Relaxed structures: Ga2Al3N4P

The amount of As in Ga2Al3N4P was varied, by putting it in place of one N atom (next to 4 Al) in cells of 20 and 10 atoms. In each cell the atoms and the lattice relaxed.

As substituting for N (next to 4 Al) in Ga2Al3N4P (I-4m2), 12.5% As, relaxed in r2SCAN:
20
Lattice="-3.3824 3.3912 0 -3.3835 -3.3923 0 -1.6918 -1.6962 11.565" pbc="T T T"
Al -3.177 -0.001 0.247
Al -0.206 0.001 0.247
N -3.383 -1.696 1.246
N -3.383 1.695 1.24
Al -5.08 -1.643 2.189
Al -5.069 1.641 2.189
N -1.691 0 3.082
N -5.074 -0.001 3.159
Ga -3.398 -3.367 4.206
Ga -3.368 -0.026 4.206
P -3.383 1.695 5.654
P -3.383 -1.696 5.754
Ga -5.139 -1.692 7.209
Ga -5.01 1.69 7.209
N -5.075 -3.393 8.296
N -5.074 -0.001 8.301
Al -3.384 -3.183 9.284
Al -3.382 -0.21 9.284
As -6.766 -1.697 10.539
N -3.383 -1.696 10.543

As substituting for N (next to 4 Al) in Ga2Al3N4P (I-4m2), 12.5% As, relaxed in PBEsol:
20
Lattice="-3.3838 3.3951 0 -3.3854 -3.3967 0 -1.6927 -1.6984 11.5346" pbc="T T T"
Al -3.173 -0.001 0.254
Al -0.212 0.001 0.254
N -3.385 -1.699 1.247
N -3.384 1.697 1.239
Al -5.083 -1.642 2.182
Al -5.071 1.64 2.182
N -1.692 0 3.066
N -5.077 -0.001 3.153
Ga -3.402 -3.367 4.186
Ga -3.368 -0.03 4.186
P -3.384 1.697 5.631
P -3.385 -1.699 5.742
Ga -5.146 -1.693 7.197
Ga -5.008 1.691 7.197
N -5.078 -3.397 8.272
N -5.077 -0.001 8.279
Al -3.386 -3.181 9.257
Al -3.384 -0.217 9.257
As -6.77 -1.7 10.512
N -3.385 -1.699 10.519

As substituting for N (next to 4 Al) in Ga2Al3N4P (I-4m2), 25% As, relaxed in r2SCAN:
10
Lattice="-3.4545 0 0 0 3.4672 0 -1.7273 1.7336 -11.9757" pbc="T T T"
Al -1.727 1.734 -11.429
N -1.727 3.467 -10.473
Al -3.455 3.467 -9.566
N -3.455 1.734 -8.684
Ga -1.727 1.734 -7.616
P -1.727 3.467 -6.143
Ga -3.455 3.467 -4.659
N -3.455 1.734 -3.594
Al -1.727 1.734 -2.647
As -1.727 3.467 -1.055

As substituting for N (next to 4 Al) in Ga2Al3N4P (I-4m2), 25% As, relaxed in PBEsol:
10
Lattice="-3.4457 0 0 0 3.4583 0 -1.7228 1.7291 -12.0199" pbc="T T T"
Al -1.723 1.729 -11.447
N -1.723 3.458 -10.504
Al -3.446 3.458 -9.591
N -3.446 1.729 -8.711
Ga -1.723 1.729 -7.644
P -1.723 3.458 -6.168
Ga -3.446 3.458 -4.679
N -3.446 1.729 -3.619
Al -1.723 1.729 -2.687
As -1.723 3.458 -1.058
